Trigonal MgCd2Sn2S5 from first principles

MgCd2Sn2S5 was derived from MgCd2Sn2Se5 (R3m; itself made from CdSe by substitution) by rearranging the Mg and Cd atoms into a pattern of space group R-3m, then replacing Se by S.

r2SCAN: meta-GGA DFT (our DFT code), gave the structure
HSE06: hybrid DFT (our DFT code), relaxed for itself
PBEsol: plane-wave DFT (our DFT code), relaxed for itself

Computing times, on virtual CPUs of a shared AMD EPYC server
Method | k-points | One run
r2SCAN (our DFT code) | 7×7×7 | 89 s on 1 CPU
PBEsol (our DFT code) | 7×7×7 | 55 s on 1 CPU
revTPSS (VASP) | 7×7×7 | not given
mBEEF (VASP) | 7×7×7 | not given
PBE0-1/3 (VASP) | 4×4×4 | not given
HSE06 (our DFT code) | 7×7×7 | 62 s on 12 CPUs
One run is the wall time to compute the 10-atom cell from scratch, at fixed geometry with those k-points, plus any analysis of its bands, orbitals and charges, which differs between methods.

The formation energy's elemental references include the S8 molecule.

The crystal is trigonal (R-3m). Its primitive cell in POSCAR format:
MgCd2Sn2S5
1.0
1.9605 3.3957 0
3.921 0 0
-1.9605 -1.1319 -16.127
Cd S Mg Sn
2 5 1 2
Direct
0.1951 0.1951 0.5852
0.4044 0.4044 0.2132
0.706 0.706 0.1178
0.1034 0.1034 0.3103
0.496 0.496 0.4881
0.8935 0.8935 0.6805
0.2997 0.2997 0.8992
0.7997 0.7997 0.3992
0.0028 0.0028 0.0084
0.5967 0.5967 0.79

At 0 K, PBEsol finds no imaginary vibration at the zone centre, though the machine-learned potential SevenNet-l3i5 finds it unstable, with imaginary vibration in a supercell of 40 atoms (down to 57i cm⁻¹).

Band gap (eV): r2SCAN gives 0.53, HSE06 gives 0.83, PBEsol gives 0.21
Formation energy (eV/atom): r2SCAN gives −0.770, HSE06 gives −0.687, PBEsol gives −0.685
Volume per atom (Å³): r2SCAN gives 21.47, HSE06 gives 21.45, PBEsol gives 20.86
Bulk modulus (GPa): r2SCAN gives 71, PBEsol gives 73

In r2SCAN the gap is indirect; the valence edge is mainly S p and Sn s; the conduction edge is mainly Cd s and Sn p. PBE0-1/3 typically makes a semiconductor's gap 1.1 eV too wide. The hybrid PBE0-1/3 in the program VASP disagrees on the band gap, giving 1.76 eV.